Relaxed structures: W3VS8

The amount of Bi in W3VS8 was varied, by putting it in place of one W atom (site 2 of 2) in cells of 36 and 24 atoms. In each cell the atoms and the lattice relaxed.

Bi substituting for W (site 2 of 2) in W3VS8 (P-6m2), 11.1% Bi, spin-polarized, relaxed in PBE+D3(BJ) (VASP):
{"group": "P31m", "cell": {"a": 5.57, "c": 23.828}, "sites": [["Bi", "1a", 0, 0, 0.7463], ["S", "1a", 0, 0, 0.0656], ["S", "1a", 0, 0, 0.4386], ["S", "1a", 0, 0, 0.5618], ["S", "1a", 0, 0, 0.935], ["S", "2b", "1/3", "2/3", 0.0657], ["S", "2b", "1/3", "2/3", 0.4386], ["S", "2b", "1/3", "2/3", 0.5609], ["S", "2b", "1/3", "2/3", 0.9356], ["S", "3c", 0, 0.6177, 0.6777], ["S", "3c", 0, 0.6194, 0.8157], ["S", "3c", 0, 0.6666, 0.318], ["S", "3c", 0, 0.6667, 0.1878], ["V", "3c", 0, 0.6672, 0.4999], ["W", "1a", 0, 0, 0.2529], ["W", "2b", "1/3", "2/3", 0.2529], ["W", "2b", "1/3", "2/3", 0.7467], ["W", "3c", 0, 0.6668, 0.0005]]}

Bi substituting for W (site 2 of 2) in W3VS8 (P-6m2), 16.7% Bi, spin-polarized, relaxed in PBE+D3(BJ) (VASP):
24
Lattice="3.1789 0 0 -1.5895 2.753 0 0 0 48.7641" pbc="T T T"
S 0 1.835 1.194
S 1.589 0.918 4.071
Bi 0 1.835 6.196
S 1.589 0.918 8.295
S 0 1.835 11.089
V 1.589 0.918 12.554
S 0 1.835 14.027
S 1.589 0.918 16.891
W 0 1.835 18.455
S 1.589 0.918 20.02
S 0 1.835 22.926
W 1.589 0.918 24.491
S 0 1.835 26.056
S 1.589 0.918 28.968
W 0 1.835 30.533
S 1.589 0.918 32.097
S 0 1.835 34.982
V 1.589 0.918 36.453
S 0 1.835 37.925
S 1.589 0.918 40.804
W 0 1.835 42.369
S 1.589 0.918 43.933
S 0 1.835 46.829
W 1.589 0.918 48.394
